Hexagonal Mg3AlB8 from first principles

The starting structure is a calculated one, made by putting other elements into a structure from the Materials Project or the Crystallography Open Database and relaxing it with the learned potential PET-OMat.

How was it computed?
The geometry is from r2SCAN (our DFT code, 500 eV cutoff) under symmetry constraints. Values from the hybrid HSE06 (our DFT code) follow a separate relaxation.

Computing times, on virtual CPUs of a shared AMD EPYC server
Method | k-points | One run
r2SCAN (our DFT code) | 11×11×2 | 18 s on 1 CPU
MS-B86bl (VASP) | 11×11×2 | not given
r2SCAN+rVV10 (VASP) | 11×11×2 | not given
HSE06 (our DFT code) | 10×10×2 | 41 s on 2 CPUs
One run is the wall time to compute the 12-atom cell from scratch, at fixed geometry with those k-points, plus any analysis of its bands, orbitals and charges, which differs between methods.

The resistivity is only the part that phonons cause in a perfect, ordered crystal, by the Boltzmann equation with harmonic phonons and no thermal expansion. In tests, half of 74 compounds measured 1.1 to 2 times r2SCAN's value, or 1.2 to 2.1 times PBEsol's, in part from their defects. A quarter measured more, carbides often several times as much, and a few about a third less than was computed. The mean over directions is the inverse of the mean conductivity, and is near a polycrystal's value. HSE06 tends to make a metal's bands too wide and its moments too large, so a GGA is often nearer to measurement.

What does the calculation predict?
Method | Formation energy (eV/atom) | Volume per atom (Å³) | Resistivity from phonons at 300 K (mean over directions), in μΩ cm | Bulk modulus (GPa)
r2SCAN | −0.182 | 9.21 | 5.6 | n/a
HSE06 | −0.142 | 9.22 | n/a | 165

It has no band gap in r2SCAN, and the states at the Fermi level are mainly B p. It has none in HSE06 either.

What is known of its stability?
At 0 K, r2SCAN finds no imaginary vibration in a supercell of 600 atoms.

Where are the atoms?
data_Mg3AlB8
_symmetry_space_group_name_H-M 'P6/mmm'
_symmetry_Int_Tables_number 191
_cell_length_a 3.052
_cell_length_b 3.052
_cell_length_c 13.709
_cell_angle_alpha 90
_cell_angle_beta 90
_cell_angle_gamma 120
loop_
_atom_site_label
_atom_site_fract_x
_atom_site_fract_y
_atom_site_fract_z
B1 0.3333 0.6667 0.1278
B2 0.3333 0.6667 0.3857
Mg1 0 0 0
Mg2 0 0 0.2536
Al1 0 0 0.5